Relaxed structures: Sn3GeO4

In Sn3GeO4, every Sn atom was replaced by Mg, Cu or Zn. Each began in the structure of Sn3GeO4, and the atoms and the lattice relaxed within its symmetry.

Mg3GeO4 (Cm), unstable to distortion according to a learned potential, relaxed in rVV10:
{"group": "Cm", "cell": {"a": 4.322, "b": 4.249, "c": 9.92, "beta": 100.86}, "sites": [["Ge", "2a", 0.1084, 0, 0.4928], ["Mg", "2a", 0.0458, 0.5, 0.2387], ["Mg", "2a", 0.3603, 0, 0.804], ["Mg", "2a", 0.4538, 0.5, 0.0214], ["O", "2a", 0.054, 0, 0.2478], ["O", "2a", 0.1607, 0.5, 0.4444], ["O", "2a", 0.3609, 0.5, 0.8077], ["O", "2a", 0.4561, 0, 0.0262]]}
